Relaxed structures: C

In a sheet of strained C, one C atom in 32 was replaced by B, F or Si. All runs used one cell of 32 atoms, in which the atoms relaxed at a fixed lattice.

A sheet of C, under +3.2% of biaxial strain in its plane, relaxed in PBEsol (GPAW):
32
Lattice="10.1625 0 0 -5.0813 8.801 0 0 0 13.0005" pbc="T T F"
C 0 0 6.5
C 2.541 0 6.5
C 5.081 0 6.5
C 7.622 0 6.5
C 0 1.467 6.5
C 2.541 1.467 6.5
C 5.081 1.467 6.5
C 7.622 1.467 6.5
C -1.27 2.2 6.5
C 1.27 2.2 6.5
C 3.811 2.2 6.5
C 6.352 2.2 6.5
C -1.27 3.667 6.5
C 1.27 3.667 6.5
C 3.811 3.667 6.5
C 6.352 3.667 6.5
C -2.541 4.4 6.5
C 0 4.4 6.5
C 2.541 4.4 6.5
C 5.081 4.4 6.5
C -2.541 5.867 6.5
C 0 5.867 6.5
C 2.541 5.867 6.5
C 5.081 5.867 6.5
C -3.811 6.601 6.5
C -1.27 6.601 6.5
C 1.27 6.601 6.5
C 3.811 6.601 6.5
C -3.811 8.068 6.5
C -1.27 8.068 6.5
C 1.27 8.068 6.5
C 3.811 8.068 6.5

B substituting for C in a sheet of C, under +3.2% of biaxial strain in its plane, 1 in 32, spin-polarized, relaxed in PBEsol (GPAW):
32
Lattice="10.1625 0 0 -5.0813 8.801 0 0 0 13.0005" pbc="T T F"
C 5.081 0.007 6.5
B 0 1.467 6.5
C 2.565 1.483 6.5
C 5.081 1.465 6.5
C 7.597 1.483 6.5
C 1.333 2.236 6.5
C 3.824 2.203 6.5
C 6.339 2.203 6.5
C 8.83 2.236 6.5
C -1.296 3.68 6.5
C 1.296 3.68 6.5
C 3.815 3.669 6.5
C 6.348 3.669 6.5
C 0 4.406 6.5
C 2.549 4.41 6.5
C 5.081 4.4 6.5
C 7.614 4.41 6.5
C -2.539 5.868 6.5
C 0 5.858 6.5
C 2.539 5.868 6.5
C 5.081 5.863 6.5
C -1.276 6.597 6.5
C 1.276 6.597 6.5
C 3.807 6.589 6.5
C 6.356 6.589 6.5
C -3.812 8.038 6.5
C 3.812 8.038 6.5
C -1.279 8.072 6.5
C 1.279 8.072 6.5
C 5.081 8.729 6.5
C -2.535 8.798 6.5
C 2.535 8.798 6.5

F substituting for C in a sheet of C, under +3.2% of biaxial strain in its plane, 1 in 32, spin-polarized, relaxed in PBEsol (GPAW):
32
Lattice="10.1625 0 0 -5.0813 8.801 0 0 0 13.0005" pbc="T T F"
C 3.78 2.234 6.442
C 6.356 2.234 6.442
C -1.314 2.339 6.378
C 1.287 2.339 6.378
C -1.279 3.736 6.374
C 1.252 3.736 6.374
C 3.789 3.691 6.409
C 6.347 3.691 6.409
C -2.561 4.443 6.391
C 2.534 4.443 6.391
C 5.068 4.41 6.412
C -0.014 4.491 6.378
C -2.549 5.895 6.41
C -0.014 5.927 6.419
C 2.522 5.895 6.41
C 5.068 5.858 6.44
C -1.294 6.65 6.444
C 1.266 6.65 6.444
C 5.068 0.046 6.467
C 2.471 1.511 6.467
C 5.068 1.5 6.459
C 7.665 1.511 6.467
C 3.796 6.587 6.454
C 6.339 6.587 6.454
C -1.301 8.116 6.484
C 1.273 8.116 6.484
C 2.504 0.024 6.555
C 7.632 0.024 6.555
C -3.817 8.023 6.637
C 3.79 8.023 6.637
C 5.068 8.563 6.987
F -0.014 0.748 7.901

Si substituting for C in a sheet of C, under +3.2% of biaxial strain in its plane, 1 in 32, relaxed in PBEsol (GPAW):
32
Lattice="10.1625 0 0 -5.0813 8.801 0 0 0 13.0005" pbc="T T F"
Si 0 1.467 6.5
C 2.626 1.479 6.5
C 5.081 1.462 6.5
C 7.537 1.479 6.5
C 3.856 2.206 6.5
C 6.306 2.206 6.5
C 1.475 2.319 6.5
C 8.687 2.319 6.5
C -1.324 3.735 6.5
C 1.324 3.735 6.5
C 3.826 3.676 6.5
C 6.337 3.676 6.5
C 0 4.421 6.5
C 2.569 4.437 6.5
C 5.081 4.4 6.5
C 7.594 4.437 6.5
C -2.537 5.87 6.5
C 0 5.873 6.5
C 2.537 5.87 6.5
C 5.081 5.85 6.5
C -1.269 6.602 6.5
C 1.269 6.602 6.5
C 3.793 6.558 6.5
C 6.369 6.558 6.5
C -3.779 7.988 6.5
C 3.779 7.988 6.5
C -1.265 8.065 6.5
C 1.265 8.065 6.5
C 5.081 8.564 6.5
C -2.523 8.791 6.5
C 0 8.799 6.5
C 2.523 8.791 6.5
